Relaxed structures: Na4BaAs2

In Na4BaAs2, every As atom was replaced by P, Sb or Bi. Each began in the structure of Na4BaAs2, and the atoms and the lattice relaxed within its symmetry.

Na4BaAs2 (R-3m), relaxed in SG4 (VASP):
{"group": "R-3m", "cell": {"a": 4.999, "c": 25.782}, "sites": [["As", "6c", 0, 0, 0.2559], ["Ba", "3a", 0, 0, 0], ["Na", "6c", 0, 0, 0.1391], ["Na", "6c", 0, 0, 0.418]]}

Na4BaAs2 (R-3m), relaxed in PBEsol+D3(BJ) (GPAW):
{"group": "R-3m", "cell": {"a": 4.905, "c": 25.156}, "sites": [["As", "6c", 0, 0, 0.2551], ["Ba", "3a", 0, 0, 0], ["Na", "6c", 0, 0, 0.1387], ["Na", "6c", 0, 0, 0.4189]]}

Na4BaAs2 (R-3m), relaxed in B3PW91 (VASP):
{"group": "R-3m", "cell": {"a": 5.016, "c": 26.338}, "sites": [["As", "6c", 0, 0, 0.2537], ["Ba", "3a", 0, 0, 0], ["Na", "6c", 0, 0, 0.1386], ["Na", "6c", 0, 0, 0.419]]}

Na4BaAs2 (R-3m), relaxed in vdW-DF-cx (SIESTA):
{"group": "R-3m", "cell": {"a": 5.039, "c": 26.039}, "sites": [["As", "6c", 0, 0, 0.2556], ["Ba", "3a", 0, 0, 0], ["Na", "6c", 0, 0, 0.1389], ["Na", "6c", 0, 0, 0.4172]]}

Na4BaP2 (R-3m), relaxed in PBEsol+D3(BJ) (GPAW):
{"group": "R-3m", "cell": {"a": 4.795, "c": 24.75}, "sites": [["Ba", "3a", 0, 0, 0], ["Na", "6c", 0, 0, 0.1388], ["Na", "6c", 0, 0, 0.4188], ["P", "6c", 0, 0, 0.2543]]}

Na4BaP2 (R-3m), relaxed in B3PW91 (VASP):
{"group": "R-3m", "cell": {"a": 4.899, "c": 25.845}, "sites": [["Ba", "3a", 0, 0, 0], ["Na", "6c", 0, 0, 0.1387], ["Na", "6c", 0, 0, 0.419], ["P", "6c", 0, 0, 0.2531]]}

Na4BaSb2 (R-3m), relaxed in PBEsol+D3(BJ) (GPAW):
{"group": "R-3m", "cell": {"a": 5.176, "c": 26.124}, "sites": [["Ba", "3a", 0, 0, 0], ["Na", "6c", 0, 0, 0.1378], ["Na", "6c", 0, 0, 0.4183], ["Sb", "6c", 0, 0, 0.256]]}

Na4BaSb2 (R-3m), relaxed in B3PW91 (VASP):
{"group": "R-3m", "cell": {"a": 5.309, "c": 27.524}, "sites": [["Ba", "3a", 0, 0, 0], ["Na", "6c", 0, 0, 0.1379], ["Na", "6c", 0, 0, 0.418], ["Sb", "6c", 0, 0, 0.2546]]}

Na4BaBi2 (R-3m), relaxed in PBEsol (our DFT code):
{"group": "R-3m", "cell": {"a": 5.369, "c": 27.19}, "sites": [["Ba", "3a", 0, 0, 0], ["Bi", "6c", 0, 0, 0.2573], ["Na", "6c", 0, 0, 0.1384], ["Na", "6c", 0, 0, 0.4174]]}

Na4BaBi2 (R-3m), relaxed in r2SCAN (our DFT code):
{"group": "R-3m", "cell": {"a": 5.383, "c": 27.768}, "sites": [["Ba", "3a", 0, 0, 0], ["Bi", "6c", 0, 0, 0.2548], ["Na", "6c", 0, 0, 0.1379], ["Na", "6c", 0, 0, 0.4188]]}

Na4BaBi2 (R-3m), relaxed in SG4 (VASP):
{"group": "R-3m", "cell": {"a": 5.387, "c": 27.127}, "sites": [["Ba", "3a", 0, 0, 0], ["Bi", "6c", 0, 0, 0.2582], ["Na", "6c", 0, 0, 0.1386], ["Na", "6c", 0, 0, 0.418]]}

Na4BaBi2 (R-3m), relaxed in PBEsol+D3(BJ) (GPAW):
{"group": "R-3m", "cell": {"a": 5.268, "c": 26.421}, "sites": [["Ba", "3a", 0, 0, 0], ["Bi", "6c", 0, 0, 0.2571], ["Na", "6c", 0, 0, 0.138], ["Na", "6c", 0, 0, 0.4194]]}

Na4BaBi2 (R-3m), relaxed in B3PW91 (VASP):
{"group": "R-3m", "cell": {"a": 5.404, "c": 27.881}, "sites": [["Ba", "3a", 0, 0, 0], ["Bi", "6c", 0, 0, 0.2554], ["Na", "6c", 0, 0, 0.1382], ["Na", "6c", 0, 0, 0.4185]]}

Na4BaBi2 (R-3m), relaxed in vdW-DF-cx (SIESTA):
{"group": "R-3m", "cell": {"a": 5.421, "c": 27.306}, "sites": [["Ba", "3a", 0, 0, 0], ["Bi", "6c", 0, 0, 0.258], ["Na", "6c", 0, 0, 0.1387], ["Na", "6c", 0, 0, 0.4177]]}

Na4BaSb2 (R-3m), held on the lattice of Na4BaAs2, relaxed in HSE06 (our DFT code):
{"group": "R-3m", "cell": {"a": 5.001, "c": 26.223}, "sites": [["Ba", "3a", 0, 0, 0], ["Na", "6c", 0, 0, 0.1373], ["Na", "6c", 0, 0, 0.4231], ["Sb", "6c", 0, 0, 0.254]]}

Na4BaSb2 (R-3m), held on the lattice of Na4BaAs2, relaxed in PBEsol (our DFT code):
{"group": "R-3m", "cell": {"a": 4.986, "c": 25.805}, "sites": [["Ba", "3a", 0, 0, 0], ["Na", "6c", 0, 0, 0.1376], ["Na", "6c", 0, 0, 0.4221], ["Sb", "6c", 0, 0, 0.2556]]}

Na4BaSb2 (R-3m), held on the lattice of Na4BaAs2, relaxed in r2SCAN (our DFT code):
{"group": "R-3m", "cell": {"a": 4.996, "c": 26.204}, "sites": [["Ba", "3a", 0, 0, 0], ["Na", "6c", 0, 0, 0.1371], ["Na", "6c", 0, 0, 0.4228], ["Sb", "6c", 0, 0, 0.2535]]}

Na4BaSb2 (R-3m), held on the lattice of Na4BaAs2, relaxed in PBEsol+D3(BJ) (GPAW):
{"group": "R-3m", "cell": {"a": 4.905, "c": 25.157}, "sites": [["Ba", "3a", 0, 0, 0], ["Na", "6c", 0, 0, 0.1372], ["Na", "6c", 0, 0, 0.4244], ["Sb", "6c", 0, 0, 0.2556]]}

Na4BaSb2 (R-3m), held on the lattice of Na4BaAs2, relaxed in B3PW91 (VASP):
{"group": "R-3m", "cell": {"a": 5.016, "c": 26.339}, "sites": [["Ba", "3a", 0, 0, 0], ["Na", "6c", 0, 0, 0.1374], ["Na", "6c", 0, 0, 0.4224], ["Sb", "6c", 0, 0, 0.2542]]}
